Relaxed structures: V2Au3

In V2Au3, one Au atom in 24 (site 2 of 3) was replaced by Cu, Pd or In. All runs used one cell of 40 atoms, in which the atoms and the lattice relaxed.

V2Au3 (P4/nmm), spin-polarized, not the ground state, relaxed in PBEsol:
{"group": "P4/nmm", "origin": 2, "cell": {"a": 3.288, "c": 14.387}, "sites": [["Au", "2c", 0.25, 0.25, 0.2519], ["Au", "2c", 0.25, 0.25, 0.4463], ["Au", "2c", 0.25, 0.25, 0.8561], ["V", "2c", 0.25, 0.25, 0.0451], ["V", "2c", 0.25, 0.25, 0.652]]}

V2Au3 (P4/nmm), spin-polarized, not the ground state, relaxed in r2SCAN (doubtful):
{"group": "P4/nmm", "origin": 2, "cell": {"a": 3.316, "c": 14.73}, "sites": [["Au", "2c", 0.25, 0.25, 0.251], ["Au", "2c", 0.25, 0.25, 0.4454], ["Au", "2c", 0.25, 0.25, 0.8579], ["V", "2c", 0.25, 0.25, 0.0461], ["V", "2c", 0.25, 0.25, 0.6519]]}

Cu substituting for Au (site 2 of 3) in V2Au3 (P4/nmm), 1 in 24, spin-polarized, not the ground state, relaxed in PBEsol:
{"group": "I4mm", "cell": {"a": 6.555, "c": 28.699}, "sites": [["Au", "2a", 0, 0, 0.1285], ["Au", "2a", 0, 0, 0.4272], ["Au", "2a", 0, 0, 0.6275], ["Au", "2a", 0, 0, 0.7247], ["Au", "2a", 0, 0, 0.9286], ["Au", "4b", 0, 0.5, 0.1263], ["Au", "4b", 0, 0.5, 0.2229], ["Au", "4b", 0, 0.5, 0.4278], ["Au", "8c", 0.2397, 0.2397, 0.2752], ["Au", "8c", 0.247, 0.247, 0.8732], ["Au", "8c", 0.2498, 0.2498, 0.0725], ["Cu", "2a", 0, 0, 0.2233], ["V", "2a", 0, 0, 0.0228], ["V", "2a", 0, 0, 0.3278], ["V", "2a", 0, 0, 0.5225], ["V", "2a", 0, 0, 0.823], ["V", "4b", 0, 0.5, 0.0228], ["V", "4b", 0, 0.5, 0.3249], ["V", "8c", 0.2468, 0.2468, 0.1751], ["V", "8c", 0.2486, 0.2486, 0.4776]]}

Pd substituting for Au (site 2 of 3) in V2Au3 (P4/nmm), 1 in 24, spin-polarized, not the ground state, relaxed in PBEsol:
{"group": "I4mm", "cell": {"a": 6.568, "c": 28.689}, "sites": [["Au", "2a", 0, 0, 0.1266], ["Au", "2a", 0, 0, 0.4279], ["Au", "2a", 0, 0, 0.6267], ["Au", "2a", 0, 0, 0.7234], ["Au", "2a", 0, 0, 0.9278], ["Au", "4b", 0, 0.5, 0.1264], ["Au", "4b", 0, 0.5, 0.2234], ["Au", "4b", 0, 0.5, 0.4278], ["Au", "8c", 0.2472, 0.2472, 0.2763], ["Au", "8c", 0.2498, 0.2498, 0.3736], ["Au", "8c", 0.2499, 0.2499, 0.0723], ["Pd", "2a", 0, 0, 0.2222], ["V", "2a", 0, 0, 0.0226], ["V", "2a", 0, 0, 0.3249], ["V", "2a", 0, 0, 0.5228], ["V", "2a", 0, 0, 0.8251], ["V", "4b", 0, 0.5, 0.0227], ["V", "4b", 0, 0.5, 0.3252], ["V", "8c", 0.247, 0.247, 0.175], ["V", "8c", 0.25, 0.25, 0.9775]]}

Pd substituting for Au (site 2 of 3) in V2Au3 (P4/nmm), 1 in 24, spin-polarized, not the ground state, relaxed in r2SCAN (doubtful):
{"group": "I4mm", "cell": {"a": 6.694, "c": 29.098}, "sites": [["Au", "2a", 0, 0, 0.1268], ["Au", "2a", 0, 0, 0.4292], ["Au", "2a", 0, 0, 0.6263], ["Au", "2a", 0, 0, 0.7226], ["Au", "2a", 0, 0, 0.9288], ["Au", "4b", 0, 0.5, 0.1266], ["Au", "4b", 0, 0.5, 0.2229], ["Au", "4b", 0, 0.5, 0.4285], ["Au", "8c", 0.2475, 0.2475, 0.2761], ["Au", "8c", 0.2494, 0.2494, 0.3735], ["Au", "8c", 0.2496, 0.2496, 0.0722], ["Pd", "2a", 0, 0, 0.222], ["V", "2a", 0, 0, 0.0234], ["V", "2a", 0, 0, 0.3246], ["V", "2a", 0, 0, 0.5237], ["V", "2a", 0, 0, 0.8248], ["V", "4b", 0, 0.5, 0.0252], ["V", "4b", 0, 0.5, 0.3248], ["V", "8c", 0.2471, 0.2471, 0.1747], ["V", "8c", 0.2497, 0.2497, 0.9763]]}

In substituting for Au (site 2 of 3) in V2Au3 (P4/nmm), 1 in 24, spin-polarized, not the ground state, relaxed in PBEsol (doubtful):
{"group": "I4mm", "cell": {"a": 6.583, "c": 28.992}, "sites": [["Au", "2a", 0, 0, 0.1268], ["Au", "2a", 0, 0, 0.4285], ["Au", "2a", 0, 0, 0.6232], ["Au", "2a", 0, 0, 0.7231], ["Au", "2a", 0, 0, 0.9284], ["Au", "4b", 0, 0.5, 0.1249], ["Au", "4b", 0, 0.5, 0.2226], ["Au", "4b", 0, 0.5, 0.4283], ["Au", "8c", 0.2477, 0.2477, 0.7777], ["Au", "8c", 0.2478, 0.2478, 0.0712], ["Au", "8c", 0.2494, 0.2494, 0.8748], ["In", "2a", 0, 0, 0.2261], ["V", "2a", 0, 0, 0.0225], ["V", "2a", 0, 0, 0.3288], ["V", "2a", 0, 0, 0.523], ["V", "2a", 0, 0, 0.8274], ["V", "4b", 0, 0.5, 0.0227], ["V", "4b", 0, 0.5, 0.3272], ["V", "8c", 0.2436, 0.2436, 0.6719], ["V", "8c", 0.2499, 0.2499, 0.977]]}
